Orthorhombic VZr2TiN4 from first principles

VZr2TiN4 was derived from HfZr2TiN4 (Cmmm; itself made from TiN by substitution) by replacing Hf by V.

How was it computed?
r2SCAN: meta-GGA DFT (our DFT code), gave the structure
PBEsol: plane-wave DFT (our DFT code), relaxed for itself
AM05+SOC: plane-wave DFT (VASP), at the r2SCAN geometry

Computing times, on virtual CPUs of a shared AMD EPYC server
Method | k-points | One run
r2SCAN (our DFT code) | 7×7×11 | 61 s on 1 CPU
r2SCAN (VASP) | 7×7×11 | not given
PBEsol (our DFT code) | 7×7×11 | 50 s on 1 CPU
AM05+SOC (VASP) | 7×7×11 | not given
r2SCAN (our DFT code, second run) | 7×7×11 | 95 s on 1 CPU
mTASK (VASP) | 7×7×11 | not given
One run is the wall time to compute the 8-atom cell from scratch, at fixed geometry with those k-points, plus any analysis of its bands, orbitals and charges, which differs between methods.

r2SCAN tends to overstate a metal's moments. Bulk VZr2TiN4 was computed with parallel spins. At its relaxed geometry under PBEsol, the lower of two antiparallel starts ends within 15 meV per magnetic atom, so the true order is left open. That test may not hold for r2SCAN, which finds much larger moments.

Where are the atoms?
data_VZr2TiN4
_symmetry_space_group_name_H-M 'Cmmm'
_symmetry_Int_Tables_number 65
_cell_length_a 6.269
_cell_length_b 8.829
_cell_length_c 3.167
_cell_angle_alpha 90
_cell_angle_beta 90
_cell_angle_gamma 90
loop_
_atom_site_label
_atom_site_fract_x
_atom_site_fract_y
_atom_site_fract_z
N1 0 0.2524 0
N2 0.2562 0 0.5
Ti1 0 0.5 0
Zr1 0.25 0.25 0.5
V1 0 0 0

What does the calculation predict?
Property | Method and value
Formation energy (eV/atom) | PBEsol gives −1.633
Spin moment per atom (μB) | PBEsol gives 0.11, AM05+SOC gives 0.13
Volume per atom (Å³) | PBEsol gives 10.55
Bulk modulus (GPa) | PBEsol gives 267

The hybrid HSE06 in our DFT code has no result, as its electronic state failed the program's own checks. The hybrid HISS in our DFT code has no result, as its electronic state failed the program's own checks.

What is known of its stability?
At 0 K, PBEsol finds no imaginary vibration at the zone centre, though the machine-learned potential MACE-MPA-0 finds it unstable, with imaginary vibration at the zone centre (down to 74i cm⁻¹).